Relaxed structures: C8H6Br4

Hydrostatic pressure was applied to C8H6Br4. The atoms and the lattice relaxed at each pressure.

C8H6Br4 (P-1), relaxed in HSE06+D3 (VASP):
{"group": "P-1", "cell": {"a": 4.447, "b": 7.485, "c": 8.868, "alpha": 72.39, "beta": 82.52, "gamma": 83.59}, "sites": [["Br", "2i", 0.1794, 0.872, 0.7447], ["Br", "2i", 0.2611, 0.3104, 0.8729], ["C", "2i", 0.0175, 0.7053, 0.6458], ["C", "2i", 0.2657, 0.5979, 0.574], ["C", "2i", 0.3747, 0.6722, 0.415], ["C", "2i", 0.396, 0.4233, 0.6579], ["H", "2i", 0.1203, 0.2015, 0.4428], ["H", "2i", 0.1249, 0.384, 0.2585], ["H", "2i", 0.2759, 0.807, 0.3475]]}

C8H6Br4 (P-1), relaxed in rVV10 (our DFT code):
{"group": "P-1", "cell": {"a": 4.284, "b": 7.353, "c": 8.683, "alpha": 72.16, "beta": 83.96, "gamma": 84.15}, "sites": [["Br", "2i", 0.1903, 0.8795, 0.7553], ["Br", "2i", 0.253, 0.3014, 0.884], ["C", "2i", 0.0071, 0.7097, 0.6474], ["C", "2i", 0.2602, 0.6007, 0.575], ["C", "2i", 0.3709, 0.6784, 0.4117], ["C", "2i", 0.3951, 0.4203, 0.6615], ["H", "2i", 0.1349, 0.1893, 0.4434], ["H", "2i", 0.14, 0.3802, 0.254], ["H", "2i", 0.2688, 0.8176, 0.3421]]}

C8H6Br4 (P-1), relaxed in LDA (SIESTA):
{"group": "P-1", "cell": {"a": 4.126, "b": 7.127, "c": 8.474, "alpha": 72.59, "beta": 85.35, "gamma": 85.09}, "sites": [["Br", "2i", 0.1829, 0.88, 0.7622], ["Br", "2i", 0.2335, 0.3037, 0.8864], ["C", "2i", 0.0077, 0.2815, 0.3547], ["C", "2i", 0.2512, 0.6052, 0.5731], ["C", "2i", 0.3684, 0.6846, 0.4067], ["C", "2i", 0.3877, 0.419, 0.6652], ["H", "2i", 0.1542, 0.174, 0.4529], ["H", "2i", 0.1712, 0.3788, 0.2573], ["H", "2i", 0.2593, 0.8309, 0.3316]]}

C8H6Br4 (P-1), at 2 GPa, relaxed in HSE06+D3 (VASP):
{"group": "P-1", "cell": {"a": 4.155, "b": 7.145, "c": 8.442, "alpha": 73.48, "beta": 84.77, "gamma": 84.51}, "sites": [["Br", "2i", 0.1923, 0.8868, 0.7601], ["Br", "2i", 0.2634, 0.3119, 0.8863], ["C", "2i", 0.0049, 0.7187, 0.6505], ["C", "2i", 0.26, 0.6051, 0.576], ["C", "2i", 0.3667, 0.6788, 0.4109], ["C", "2i", 0.3983, 0.4241, 0.6638], ["H", "2i", 0.1423, 0.182, 0.442], ["H", "2i", 0.1468, 0.3728, 0.2526], ["H", "2i", 0.2605, 0.8182, 0.3399]]}

C8H6Br4 (P-1), at 2 GPa, relaxed in rVV10 (our DFT code):
{"group": "P-1", "cell": {"a": 4.062, "b": 7.124, "c": 8.422, "alpha": 73.71, "beta": 85.16, "gamma": 84.99}, "sites": [["Br", "2i", 0.2004, 0.8947, 0.7645], ["Br", "2i", 0.2583, 0.3129, 0.8924], ["C", "2i", 0.0024, 0.2779, 0.3494], ["C", "2i", 0.2564, 0.6075, 0.5764], ["C", "2i", 0.3642, 0.6803, 0.4092], ["C", "2i", 0.3982, 0.4255, 0.6653], ["H", "2i", 0.1516, 0.1749, 0.4417], ["H", "2i", 0.1577, 0.3678, 0.2501], ["H", "2i", 0.2553, 0.8201, 0.3372]]}

C8H6Br4 (P-1), at 2 GPa, relaxed in r2SCAN+D3(BJ) (our DFT code):
{"group": "P-1", "cell": {"a": 4.057, "b": 7.111, "c": 8.416, "alpha": 73.91, "beta": 85.06, "gamma": 85.21}, "sites": [["Br", "2i", 0.2009, 0.8921, 0.7612], ["Br", "2i", 0.2586, 0.3183, 0.8889], ["C", "2i", 0.0002, 0.2777, 0.3509], ["C", "2i", 0.2572, 0.6072, 0.5754], ["C", "2i", 0.3654, 0.6787, 0.4093], ["C", "2i", 0.3971, 0.4267, 0.6644], ["H", "2i", 0.1469, 0.1764, 0.4433], ["H", "2i", 0.1569, 0.3671, 0.2531], ["H", "2i", 0.2579, 0.8172, 0.3375]]}

C8H6Br4 (P-1), at 2 GPa, relaxed in LDA (SIESTA):
{"group": "P-1", "cell": {"a": 3.923, "b": 6.936, "c": 8.291, "alpha": 74.18, "beta": 86.69, "gamma": 85.35}, "sites": [["Br", "2i", 0.1946, 0.8907, 0.7747], ["Br", "2i", 0.2334, 0.3211, 0.8906], ["C", "2i", 0.0144, 0.2636, 0.3557], ["C", "2i", 0.2487, 0.6149, 0.5722], ["C", "2i", 0.3655, 0.6872, 0.4039], ["C", "2i", 0.3884, 0.4264, 0.6671], ["H", "2i", 0.1606, 0.1499, 0.4557], ["H", "2i", 0.1944, 0.3584, 0.2628], ["H", "2i", 0.252, 0.8346, 0.3261]]}

C8H6Br4 (P-1), at 4 GPa, relaxed in HSE06+D3 (VASP):
{"group": "P-1", "cell": {"a": 4.0, "b": 6.973, "c": 8.243, "alpha": 74.79, "beta": 85.72, "gamma": 84.94}, "sites": [["Br", "2i", 0.1972, 0.8972, 0.7691], ["Br", "2i", 0.2612, 0.3214, 0.8915], ["C", "2i", 0.0029, 0.2703, 0.3483], ["C", "2i", 0.2565, 0.6109, 0.5763], ["C", "2i", 0.3636, 0.681, 0.4088], ["C", "2i", 0.3979, 0.428, 0.6662], ["H", "2i", 0.1526, 0.1681, 0.4427], ["H", "2i", 0.1635, 0.3616, 0.2525], ["H", "2i", 0.2537, 0.8213, 0.3359]]}

C8H6Br4 (P-1), at 4 GPa, relaxed in rVV10 (our DFT code):
{"group": "P-1", "cell": {"a": 3.93, "b": 6.986, "c": 8.245, "alpha": 75.6, "beta": 86.22, "gamma": 84.9}, "sites": [["Br", "2i", 0.2008, 0.9047, 0.7762], ["Br", "2i", 0.2537, 0.3275, 0.894], ["C", "2i", 0.01, 0.264, 0.3501], ["C", "2i", 0.2532, 0.615, 0.5759], ["C", "2i", 0.3638, 0.6819, 0.4079], ["C", "2i", 0.3958, 0.4314, 0.666], ["H", "2i", 0.1583, 0.1576, 0.4442], ["H", "2i", 0.1765, 0.3516, 0.2546], ["H", "2i", 0.254, 0.8225, 0.3345]]}

C8H6Br4 (P-1), at 4 GPa, relaxed in r2SCAN+D3(BJ) (our DFT code):
{"group": "P-1", "cell": {"a": 3.914, "b": 6.956, "c": 8.252, "alpha": 75.58, "beta": 86.04, "gamma": 84.93}, "sites": [["Br", "2i", 0.2003, 0.901, 0.7742], ["Br", "2i", 0.2538, 0.3301, 0.8904], ["C", "2i", 0.0091, 0.2639, 0.3505], ["C", "2i", 0.2536, 0.6147, 0.5753], ["C", "2i", 0.3642, 0.6816, 0.4085], ["C", "2i", 0.395, 0.4314, 0.6651], ["H", "2i", 0.1558, 0.158, 0.4443], ["H", "2i", 0.1769, 0.3519, 0.2566], ["H", "2i", 0.255, 0.8218, 0.3356]]}

C8H6Br4 (P-1), at 4 GPa, relaxed in LDA (SIESTA):
{"group": "P-1", "cell": {"a": 3.786, "b": 6.785, "c": 8.197, "alpha": 76.25, "beta": 87.08, "gamma": 85.4}, "sites": [["Br", "2i", 0.1953, 0.903, 0.7867], ["Br", "2i", 0.2444, 0.3363, 0.8923], ["C", "2i", 0.021, 0.2524, 0.3505], ["C", "2i", 0.2467, 0.6215, 0.5746], ["C", "2i", 0.3603, 0.688, 0.4055], ["C", "2i", 0.3921, 0.4324, 0.6676], ["H", "2i", 0.1721, 0.1372, 0.4487], ["H", "2i", 0.209, 0.3466, 0.26], ["H", "2i", 0.2413, 0.8349, 0.3281]]}

C8H6Br4 (P-1), at 6 GPa, relaxed in HSE06+D3 (VASP):
{"group": "P-1", "cell": {"a": 3.874, "b": 6.856, "c": 8.124, "alpha": 76.08, "beta": 86.51, "gamma": 84.84}, "sites": [["Br", "2i", 0.1976, 0.9041, 0.7792], ["Br", "2i", 0.2555, 0.3316, 0.8924], ["C", "2i", 0.0104, 0.2591, 0.3483], ["C", "2i", 0.2534, 0.6171, 0.5761], ["C", "2i", 0.3634, 0.6833, 0.408], ["C", "2i", 0.3953, 0.432, 0.6666], ["H", "2i", 0.1602, 0.153, 0.4437], ["H", "2i", 0.181, 0.3491, 0.2559], ["H", "2i", 0.2529, 0.8249, 0.3342]]}

C8H6Br4 (P-1), at 6 GPa, relaxed in rVV10 (our DFT code):
{"group": "P-1", "cell": {"a": 3.822, "b": 6.879, "c": 8.178, "alpha": 76.51, "beta": 86.77, "gamma": 84.75}, "sites": [["Br", "2i", 0.2002, 0.9093, 0.785], ["Br", "2i", 0.2519, 0.3352, 0.8939], ["C", "2i", 0.0163, 0.2549, 0.3497], ["C", "2i", 0.2509, 0.6201, 0.5759], ["C", "2i", 0.3634, 0.6845, 0.4079], ["C", "2i", 0.3943, 0.434, 0.666], ["H", "2i", 0.165, 0.1448, 0.444], ["H", "2i", 0.1913, 0.3422, 0.2573], ["H", "2i", 0.2524, 0.8264, 0.334]]}

C8H6Br4 (P-1), at 6 GPa, relaxed in r2SCAN+D3(BJ) (our DFT code):
{"group": "P-1", "cell": {"a": 3.813, "b": 6.842, "c": 8.154, "alpha": 76.53, "beta": 86.73, "gamma": 84.82}, "sites": [["Br", "2i", 0.1999, 0.9063, 0.783], ["Br", "2i", 0.2515, 0.3373, 0.8914], ["C", "2i", 0.0154, 0.2551, 0.35], ["C", "2i", 0.2509, 0.6197, 0.5753], ["C", "2i", 0.3633, 0.6841, 0.4079], ["C", "2i", 0.3937, 0.434, 0.6655], ["H", "2i", 0.1631, 0.1457, 0.4443], ["H", "2i", 0.1905, 0.3429, 0.2586], ["H", "2i", 0.2526, 0.8257, 0.3342]]}

C8H6Br4 (P-1), at 6 GPa, relaxed in LDA (SIESTA):
{"group": "P-1", "cell": {"a": 3.677, "b": 6.688, "c": 8.157, "alpha": 77.05, "beta": 87.48, "gamma": 85.16}, "sites": [["Br", "2i", 0.1954, 0.9068, 0.7957], ["Br", "2i", 0.2433, 0.3434, 0.8916], ["C", "2i", 0.0267, 0.2439, 0.3488], ["C", "2i", 0.2448, 0.6266, 0.575], ["C", "2i", 0.3598, 0.691, 0.4063], ["C", "2i", 0.3909, 0.4346, 0.6671], ["H", "2i", 0.1793, 0.1245, 0.4461], ["H", "2i", 0.2231, 0.3377, 0.2615], ["H", "2i", 0.2395, 0.8394, 0.3286]]}

C8H6Br4 (P-1), at 8 GPa, relaxed in HSE06+D3 (VASP):
{"group": "P-1", "cell": {"a": 3.77, "b": 6.765, "c": 8.06, "alpha": 76.93, "beta": 86.97, "gamma": 84.75}, "sites": [["Br", "2i", 0.1981, 0.909, 0.7872], ["Br", "2i", 0.2538, 0.3387, 0.8929], ["C", "2i", 0.016, 0.2513, 0.347], ["C", "2i", 0.2513, 0.6216, 0.5766], ["C", "2i", 0.3626, 0.6857, 0.4083], ["C", "2i", 0.3941, 0.4343, 0.6666], ["H", "2i", 0.1674, 0.1423, 0.4425], ["H", "2i", 0.1936, 0.3411, 0.2568], ["H", "2i", 0.2511, 0.8285, 0.334]]}

C8H6Br4 (P-1), at 8 GPa, relaxed in rVV10 (our DFT code):
{"group": "P-1", "cell": {"a": 3.742, "b": 6.795, "c": 8.12, "alpha": 77.07, "beta": 87.21, "gamma": 84.7}, "sites": [["Br", "2i", 0.2001, 0.9125, 0.7914], ["Br", "2i", 0.2495, 0.3402, 0.8942], ["C", "2i", 0.0211, 0.2488, 0.3491], ["C", "2i", 0.2488, 0.6235, 0.5758], ["C", "2i", 0.363, 0.6867, 0.4077], ["C", "2i", 0.3929, 0.4355, 0.6661], ["H", "2i", 0.171, 0.1361, 0.4435], ["H", "2i", 0.2015, 0.3364, 0.2585], ["H", "2i", 0.2514, 0.8299, 0.3334]]}

C8H6Br4 (P-1), at 8 GPa, relaxed in r2SCAN+D3(BJ) (our DFT code):
{"group": "P-1", "cell": {"a": 3.724, "b": 6.751, "c": 8.106, "alpha": 77.2, "beta": 87.02, "gamma": 84.73}, "sites": [["Br", "2i", 0.1982, 0.9105, 0.7904], ["Br", "2i", 0.2525, 0.3426, 0.8918], ["C", "2i", 0.0209, 0.2489, 0.348], ["C", "2i", 0.249, 0.6234, 0.5761], ["C", "2i", 0.3619, 0.6864, 0.4085], ["C", "2i", 0.3935, 0.4356, 0.6656], ["H", "2i", 0.1707, 0.1369, 0.4418], ["H", "2i", 0.2018, 0.3372, 0.2584], ["H", "2i", 0.2498, 0.8292, 0.3346]]}

C8H6Br4 (P-1), at 8 GPa, relaxed in LDA (SIESTA):
{"group": "P-1", "cell": {"a": 3.589, "b": 6.615, "c": 8.125, "alpha": 77.67, "beta": 87.63, "gamma": 85.14}, "sites": [["Br", "2i", 0.1946, 0.9112, 0.802], ["Br", "2i", 0.2447, 0.3482, 0.8917], ["C", "2i", 0.0312, 0.239, 0.3459], ["C", "2i", 0.2436, 0.6298, 0.5762], ["C", "2i", 0.3587, 0.693, 0.4073], ["C", "2i", 0.3909, 0.436, 0.6671], ["H", "2i", 0.1881, 0.1181, 0.4421], ["H", "2i", 0.2318, 0.3338, 0.2594], ["H", "2i", 0.2371, 0.8426, 0.33]]}
